Relaxed structures: PdNi7

In PdNi7, every Pd atom was replaced by Mn, Fe or Pt. Each began in the structure of PdNi7, and the atoms and the lattice relaxed within its symmetry.

PdNi7 (P-6m2), spin-polarized, relaxed in PBEsol:
{"group": "P-6m2", "cell": {"a": 4.99, "c": 4.086}, "sites": [["Ni", "1e", "2/3", "1/3", 0], ["Ni", "3j", 0.1714, 0.3428, 0], ["Ni", "3k", 0.5001, 0.0002, 0.5], ["Pd", "1b", 0, 0, 0.5]]}

PdNi7 (P-6m2), spin-polarized, relaxed in r2SCAN:
{"group": "P-6m2", "cell": {"a": 4.994, "c": 4.148}, "sites": [["Ni", "1e", "2/3", "1/3", 0], ["Ni", "3j", 0.171, 0.342, 0], ["Ni", "3k", 0.0008, 0.5004, 0.5], ["Pd", "1b", 0, 0, 0.5]]}

MnNi7 (P-6m2), spin-polarized, relaxed in HSE06 (doubtful):
{"group": "P-6m2", "cell": {"a": 5.048, "c": 4.154}, "sites": [["Mn", "1b", 0, 0, 0.5], ["Ni", "1e", "2/3", "1/3", 0], ["Ni", "3j", 0.1722, 0.3443, 0], ["Ni", "3k", 0.5014, 0.0028, 0.5]]}

FeNi7 (P-6m2), spin-polarized, relaxed in r2SCAN:
{"group": "P-6m2", "cell": {"a": 4.952, "c": 4.03}, "sites": [["Fe", "1b", 0, 0, 0.5], ["Ni", "1e", "2/3", "1/3", 0], ["Ni", "3j", 0.1694, 0.3389, 0], ["Ni", "3k", 0.5014, 0.0029, 0.5]]}

FeNi7 (P-6m2), spin-polarized, relaxed in HSE06:
{"group": "P-6m2", "cell": {"a": 4.989, "c": 4.117}, "sites": [["Fe", "1b", 0, 0, 0.5], ["Ni", "1e", "2/3", "1/3", 0], ["Ni", "3j", 0.1704, 0.3409, 0], ["Ni", "3k", 0.0002, 0.5001, 0.5]]}
